Relaxed structures: Sn2GeSi

One point defect at a time was put into Sn2GeSi: Sn vacancy (next to 3 Ge and 1 Sn); Li interstitial. The perfect cell has 32 atoms. Its lattice was held, and the atoms relaxed.

A neutral Sn vacancy (next to 3 Ge and 1 Sn) in Sn2GeSi (P-6m2), 32-atom cell, relaxed in r2SCAN:
{"group": "P3m1", "cell": {"a": 8.561, "c": 14.092}, "sites": [["Ge", "1b", "1/3", "2/3", 0.1643], ["Ge", "1b", "1/3", "2/3", 0.8352], ["Ge", "3d", 0.2891, 0.1445, 0.1584], ["Ge", "3d", 0.3438, 0.1719, 0.8374], ["Si", "1c", "2/3", "1/3", 0.411], ["Si", "1c", "2/3", "1/3", 0.5808], ["Si", "3d", 0.166, 0.332, 0.416], ["Si", "3d", 0.1667, 0.3333, 0.5847], ["Sn", "1a", 0, 0, 0.8808], ["Sn", "1b", "1/3", "2/3", 0.3531], ["Sn", "1b", "1/3", "2/3", 0.6476], ["Sn", "3d", 0.0052, 0.5026, 0.9071], ["Sn", "3d", 0.3301, 0.165, 0.3474], ["Sn", "3d", 0.3331, 0.1666, 0.6471], ["Sn", "3d", 0.5044, 0.0088, 0.1106]]}

A neutral Sn vacancy (next to 3 Ge and 1 Sn) in Sn2GeSi (P-6m2), 32-atom cell, relaxed in PBEsol:
{"group": "P3m1", "cell": {"a": 8.541, "c": 14.038}, "sites": [["Ge", "1b", "1/3", "2/3", 0.1621], ["Ge", "1b", "1/3", "2/3", 0.8365], ["Ge", "3d", 0.2659, 0.133, 0.1547], ["Ge", "3d", 0.3466, 0.1733, 0.8381], ["Si", "1c", "2/3", "1/3", 0.4077], ["Si", "1c", "2/3", "1/3", 0.5781], ["Si", "3d", 0.1658, 0.3317, 0.4157], ["Si", "3d", 0.1666, 0.3331, 0.5844], ["Sn", "1a", 0, 0, 0.8781], ["Sn", "1b", "1/3", "2/3", 0.3516], ["Sn", "1b", "1/3", "2/3", 0.6484], ["Sn", "3d", 0.0059, 0.5029, 0.9113], ["Sn", "3d", 0.3285, 0.1643, 0.3445], ["Sn", "3d", 0.3341, 0.167, 0.6475], ["Sn", "3d", 0.5083, 0.0166, 0.1159]]}

A neutral Li interstitial in Sn2GeSi (P-6m2), 32-atom cell, relaxed in r2SCAN:
{"group": "P3m1", "cell": {"a": 8.561, "c": 14.092}, "sites": [["Ge", "1c", "2/3", "1/3", 0.1701], ["Ge", "1c", "2/3", "1/3", 0.836], ["Ge", "3d", 0.1661, 0.3322, 0.1706], ["Ge", "3d", 0.1686, 0.3373, 0.8381], ["Li", "1a", 0, 0, 0.7739], ["Si", "1a", 0, 0, 0.4179], ["Si", "1a", 0, 0, 0.5856], ["Si", "3d", 0.5001, 0.0002, 0.4186], ["Si", "3d", 0.5009, 0.0018, 0.5865], ["Sn", "1b", "1/3", "2/3", 0.1091], ["Sn", "1b", "1/3", "2/3", 0.9073], ["Sn", "1c", "2/3", "1/3", 0.3577], ["Sn", "1c", "2/3", "1/3", 0.6487], ["Sn", "3d", 0.167, 0.3339, 0.3583], ["Sn", "3d", 0.1688, 0.3375, 0.6475], ["Sn", "3d", 0.3334, 0.1667, 0.1065], ["Sn", "3d", 0.3368, 0.1684, 0.9048]]}

A neutral Li interstitial in Sn2GeSi (P-6m2), 32-atom cell, relaxed in PBEsol:
{"group": "P3m1", "cell": {"a": 8.541, "c": 14.038}, "sites": [["Ge", "1c", "2/3", "1/3", 0.1699], ["Ge", "1c", "2/3", "1/3", 0.836], ["Ge", "3d", 0.1659, 0.3317, 0.1706], ["Ge", "3d", 0.169, 0.338, 0.8381], ["Li", "1a", 0, 0, 0.774], ["Si", "1a", 0, 0, 0.4174], ["Si", "1a", 0, 0, 0.5856], ["Si", "3d", 0.5002, 0.0003, 0.4183], ["Si", "3d", 0.501, 0.0019, 0.5867], ["Sn", "1b", "1/3", "2/3", 0.1099], ["Sn", "1b", "1/3", "2/3", 0.9083], ["Sn", "1c", "2/3", "1/3", 0.3578], ["Sn", "1c", "2/3", "1/3", 0.6485], ["Sn", "3d", 0.167, 0.334, 0.3586], ["Sn", "3d", 0.1687, 0.3373, 0.6474], ["Sn", "3d", 0.3335, 0.1668, 0.1062], ["Sn", "3d", 0.3364, 0.1682, 0.9045]]}
